Relaxed structures: CaMgO4

Films of CaMgO4 with (001) faces were cut to different thicknesses. Each has the bulk's composition, and bare surfaces. The in-plane lattice was held at the bulk's, and all atoms relaxed.

The (001) surface of CaMgO4 (P21/c), 7.7 Å film, relaxed in PBEsol (VASP):
18
Lattice="5.014 0 0 0 5.1114 0 0 0 19.1505" pbc="T T F"
O 2.172 4.394 6.467
O 4.487 2.719 6.65
Ca 4.982 4.991 6.873
Mg 2.512 2.462 7.168
O 2.753 0.375 7.314
O 0.492 2.082 7.55
O 3.007 2.691 9.109
O 0.248 4.436 9.101
Mg 0 2.399 9.575
Ca 2.507 4.955 9.575
O 4.766 0.362 10.05
O 2.007 2.107 10.042
O 4.521 2.716 11.6
O 2.261 4.423 11.836
Mg 2.502 2.336 11.982
Ca 0.032 4.918 12.278
O 0.527 2.079 12.501
O 2.842 0.404 12.683
